Trigonal Nb3V3As2 from first principles

Nb3V3As2 was built from V3As (Pm-3n) by replacing 50% of the V by Nb in an ordered pattern.

Structure relaxed by PBEsol in a DFT program. Relaxed separately: the machine-learned potential PET-OMAD-S and r2SCAN.

Computing times, on virtual CPUs of a shared Intel Xeon (Granite Rapids) server
Method | k-points | One run
PBEsol | 8×8×8 | 1.8 min on 1 CPU
r2SCAN | 8×8×8 | 2.6 min on 1 CPU
HSE06 | 4×4×4 | 5 min on 1 CPU
PET-OMAD-S | n/a | under 1 s on 1 CPU
One run is the wall time to compute the 8-atom cell from scratch, at fixed geometry with those k-points, plus any analysis of its bands, orbitals and charges, which differs between methods.

The density of states is a broadened average over interpolated bands, and can be 20% or more from the value at the Fermi level itself.

The crystal is trigonal (R32). Its primitive cell in POSCAR format:
Nb3V3As2
1.0
-0.0038 -3.4592 3.4645
0.0038 3.4592 3.4645
-4.8958 -0.0054 0
V Nb As
3 3 2
Direct
0.4994 0.25 0.9994
0.75 0.9994 0.5006
0.0006 0.5006 0.25
0.4996 0.75 0.9996
0.25 0.9996 0.5004
0.0004 0.5004 0.75
0.5075 0.4925 0.4925
0.9925 0.0075 0.0075

Property | Method and value
Formation energy (eV/atom) | PBEsol gives −0.415, PET-OMAD-S gives −0.385, r2SCAN gives −0.424
Volume per atom (Å³) | PBEsol gives 14.67, PET-OMAD-S gives 14.73, r2SCAN gives 15.01
Bulk modulus (GPa) | PET-OMAD-S gives 174
Density of states within 0.4 eV of E_F (states/eV per atom) | PBEsol gives 0.66, r2SCAN gives 0.61

It has no band gap in PBEsol, and the states at the Fermi level are mainly V d and Nb d.

At 0 K, PET-OMAD-S finds no imaginary vibration in a supercell of 64 atoms. Its PBEsol energy of mixing from V3As and Nb3As in the Pm-3n structure is +55 meV/atom.